Relaxed structures: Pb2CdSn2S5

In Pb2CdSn2S5, every Pb atom was replaced by Mg or Hg. Each began in the structure of Pb2CdSn2S5, and the atoms and the lattice relaxed within its symmetry.

Pb2CdSn2S5 (R3m), relaxed in r2SCAN (VASP):
{"group": "R3m", "cell": {"a": 4.11, "c": 50.26}, "sites": [["Cd", "3a", 0, 0, 0.1989], ["Pb", "3a", 0, 0, 0.0006], ["Pb", "3a", 0, 0, 0.5968], ["S", "3a", 0, 0, 0.1021], ["S", "3a", 0, 0, 0.2981], ["S", "3a", 0, 0, 0.5022], ["S", "3a", 0, 0, 0.7023], ["S", "3a", 0, 0, 0.8937], ["Sn", "3a", 0, 0, 0.4027], ["Sn", "3a", 0, 0, 0.8027]]}

Pb2CdSn2S5 (R3m), relaxed in PBEsol (VASP):
{"group": "R3m", "cell": {"a": 4.068, "c": 49.568}, "sites": [["Cd", "3a", 0, 0, 0.8013], ["Pb", "3a", 0, 0, 0.4035], ["Pb", "3a", 0, 0, 0.9995], ["S", "3a", 0, 0, 0.1064], ["S", "3a", 0, 0, 0.2975], ["S", "3a", 0, 0, 0.4976], ["S", "3a", 0, 0, 0.7018], ["S", "3a", 0, 0, 0.8976], ["Sn", "3a", 0, 0, 0.1974], ["Sn", "3a", 0, 0, 0.5974]]}

Mg2CdSn2S5 (R3m), relaxed in PBEsol (VASP):
{"group": "R3m", "cell": {"a": 3.848, "c": 47.854}, "sites": [["Cd", "3a", 0, 0, 0.7947], ["Mg", "3a", 0, 0, 0.0048], ["Mg", "3a", 0, 0, 0.3988], ["S", "3a", 0, 0, 0.0956], ["S", "3a", 0, 0, 0.3087], ["S", "3a", 0, 0, 0.4937], ["S", "3a", 0, 0, 0.7019], ["S", "3a", 0, 0, 0.9007], ["Sn", "3a", 0, 0, 0.197], ["Sn", "3a", 0, 0, 0.604]]}

Hg2CdSn2S5 (R3m), unstable to distortion according to a learned potential, relaxed in PBEsol (VASP):
{"group": "R3m", "cell": {"a": 3.94, "c": 47.934}, "sites": [["Cd", "3a", 0, 0, 0.2034], ["Hg", "3a", 0, 0, 0.6], ["Hg", "3a", 0, 0, 0.9965], ["S", "3a", 0, 0, 0.1001], ["S", "3a", 0, 0, 0.2992], ["S", "3a", 0, 0, 0.5037], ["S", "3a", 0, 0, 0.6977], ["S", "3a", 0, 0, 0.8995], ["Sn", "3a", 0, 0, 0.3974], ["Sn", "3a", 0, 0, 0.8025]]}

Hg2CdSn2S5 (R3m), held on the lattice of Pb2CdSn2S5, relaxed in r2SCAN (VASP):
{"group": "R3m", "cell": {"a": 4.109, "c": 50.277}, "sites": [["Cd", "3a", 0, 0, 0.7905], ["Hg", "3a", 0, 0, 0.3933], ["Hg", "3a", 0, 0, 0.9974], ["S", "3a", 0, 0, 0.1039], ["S", "3a", 0, 0, 0.3084], ["S", "3a", 0, 0, 0.5], ["S", "3a", 0, 0, 0.7052], ["S", "3a", 0, 0, 0.9058], ["Sn", "3a", 0, 0, 0.1947], ["Sn", "3a", 0, 0, 0.6008]]}

Hg2CdSn2S5 (R3m), held on the lattice of Pb2CdSn2S5, relaxed in PBEsol (VASP):
{"group": "R3m", "cell": {"a": 4.067, "c": 49.552}, "sites": [["Cd", "3a", 0, 0, 0.7962], ["Hg", "3a", 0, 0, 0.0037], ["Hg", "3a", 0, 0, 0.3998], ["S", "3a", 0, 0, 0.101], ["S", "3a", 0, 0, 0.3019], ["S", "3a", 0, 0, 0.4967], ["S", "3a", 0, 0, 0.7006], ["S", "3a", 0, 0, 0.9], ["Sn", "3a", 0, 0, 0.1974], ["Sn", "3a", 0, 0, 0.6026]]}
